Relaxed structures: Cr7Se8

One point defect at a time was put into Cr7Se8: Se vacancy (site 2 of 3); N interstitial; O interstitial. The perfect cell has 30 atoms. Its lattice was held, and the atoms relaxed.

A neutral Se vacancy (site 2 of 3) in Cr7Se8 (C2/m), 30-atom cell, spin-polarized, relaxed in PBEsol:
29
Lattice="0 7.3747 0 -5.695 0 6.1347 5.9508 0 6.1239" pbc="T T T"
Se -1.301 0 2.146
Se -1.19 3.687 2.097
Cr 2.928 1.592 3.044
Cr -2.782 2 3.008
Cr -2.782 5.375 3.008
Cr 2.928 5.783 3.044
Cr 0.224 1.77 3.264
Cr 0.224 5.605 3.264
Se 1.727 3.687 4.149
Cr 2.424 0 5.1
Se 4.332 1.78 5.117
Se 4.332 5.595 5.117
Se -1.391 1.835 5.167
Se -1.391 5.54 5.167
Cr -2.86 3.687 6.103
Cr 0.152 3.687 6.16
Cr -2.738 0 6.353
Cr 3.125 3.687 6.385
Se 1.636 1.796 7.101
Se 1.636 5.578 7.101
Se -4.252 1.811 7.165
Se -4.252 5.564 7.165
Se -1.109 0 8.182
Se -1.342 3.687 8.19
Cr 0.206 1.85 9.24
Cr 0.206 5.525 9.24
Se 1.807 0 10.232
Se 1.612 3.687 10.202
Cr 0.206 0 12.169

A neutral N interstitial in Cr7Se8 (C2/m), 30-atom cell, spin-polarized, relaxed in PBEsol:
31
Lattice="0 7.3747 0 -5.695 0 6.1347 5.9508 0 6.1239" pbc="T T T"
Se -1.304 3.708 2.085
Se -1.42 0.096 2.193
Cr 0.072 1.868 3.229
Cr 0.074 5.519 3.238
Se 1.577 3.664 4.11
Se 1.572 7.341 4.165
Se 4.286 5.13 4.715
Se -1.552 1.956 5.142
Se 4.359 2.008 5.142
Se -1.473 5.658 5.184
N 4.453 6.65 5.629
Cr -2.993 3.885 6.037
Cr 5.909 0.278 6.123
Cr 0.041 3.854 6.087
Cr 3.042 0.266 6.306
Cr -2.811 0.093 6.417
Cr 2.994 3.68 6.369
Se 1.709 5.63 7.095
Se -4.46 5.657 7.073
Se 1.398 1.931 7.177
Se -4.235 1.986 7.216
Se -1.509 3.615 8.057
Se -1.112 7.319 8.179
Cr 0.126 5.273 8.915
Cr -2.818 5.64 8.883
Cr -2.687 1.594 9.141
Cr 3.045 1.989 9.096
Cr 3.074 5.36 9.209
Cr 0.232 1.67 9.413
Se 1.53 3.655 10.158
Se 1.766 7.336 10.311

A neutral O interstitial in Cr7Se8 (C2/m), 30-atom cell, spin-polarized, relaxed in PBEsol:
31
Lattice="0 7.3747 0 -5.695 0 6.1347 5.9508 0 6.1239" pbc="T T T"
Se -1.294 3.639 2.001
Se -1.218 0.015 2.098
Cr 0.037 5.361 3.06
Cr 0.068 1.981 3.251
O 1.529 6.391 3.537
Se 1.731 3.667 4.053
Se 1.579 0.57 4.493
Se -1.557 1.831 5.127
Se -1.477 5.535 5.065
Se 4.193 5.66 5.07
Se 4.404 1.963 5.195
Cr 0.023 3.666 5.835
Cr -2.859 3.7 6.174
Cr 3.05 0.14 6.409
Cr 3.012 3.806 6.369
Cr -2.787 7.325 6.399
Se -4.35 5.467 6.983
Se 1.506 5.624 7.138
Se -4.243 1.83 7.214
Se 1.512 1.949 7.2
Se -1.184 3.679 8.119
Se -1.192 0.021 8.244
Cr -2.698 5.505 8.848
Cr 3.135 5.403 9.006
Cr -2.619 1.816 9.142
Cr 3.11 1.968 9.055
Cr 0.271 1.744 9.434
Cr 0.205 5.605 9.363
Se 1.639 3.696 10.231
Se 1.88 7.343 10.204
Cr 0.21 0.032 12.024
